Crystal record: PbSn4CdSe6 (P2/m)

PbSn4CdSe6 was derived from PbSn4ZnSe6 (P2/m; itself made from PbSn2Se3 by substitution) by replacing Zn by Cd.

Structure relaxed by r2SCAN in the program VASP. Relaxed separately: PBEsol (VASP), the machine-learned potential PET-OMat-S and MS-PBEl (VASP).

Computing times, on virtual CPUs of a shared Intel Xeon server
Method | k-points | One run
r2SCAN (VASP) | 4×8×3 | 3.8 min on 12 CPUs
PBEsol (VASP) | 4×8×3 | 4.2 min on 2 CPUs
LAK (VASP) | 4×8×3 | 13 min on 2 CPUs
MS-PBEl (VASP) | 4×8×3 | 2.7 min on 16 CPUs
HSE06 (VASP) | 4×8×4 | 49 min on 16 CPUs
PET-OMat-S | n/a | under 1 s on 1 CPU
One run is the wall time to compute the 12-atom cell from scratch, at fixed geometry with those k-points, plus any analysis of its bands, orbitals and charges, which differs between methods. HSE06 (VASP) takes its exact exchange from every second k-point along each axis.

MS-PBEl is a meta-GGA “made simple”, meant for molecules on metals.

Property | r2SCAN | PBEsol | PET-OMat-S | MS-PBEl
Formation energy (eV/atom) | −0.480 | −0.453 | −0.459 | −0.372
Volume per atom (Å³) | 27.00 | 26.08 | 27.56 | 27.14
Bulk modulus (GPa) | n/a | n/a | 47 | n/a

It has no band gap in r2SCAN. It has none in HSE06 either.

At 0 K, PET-OMat-S finds a vibration that is very soft or unstable.

Monoclinic, P2/m (No. 10), with a = 7.373 Å, b = 4.249 Å, c = 10.343 Å, β = 90.1°
Cd 1e (1/2, 1/2, 0)
Se 2m (0.346, 0, 0.1600), 2n (0.819, 1/2, 0.1656), 1c (0, 0, 1/2), 1h (1/2, 1/2, 1/2)
Sn 2m (0.664, 0, 0.3306), 2n (0.170, 1/2, 0.3331)
Pb 1a (0, 0, 0)

Cd has 6 Se at 2.90 to 2.92 Å; Sn has 6 Se at 2.93 to 3.11 Å; Pb has 6 Se at 3.04 Å.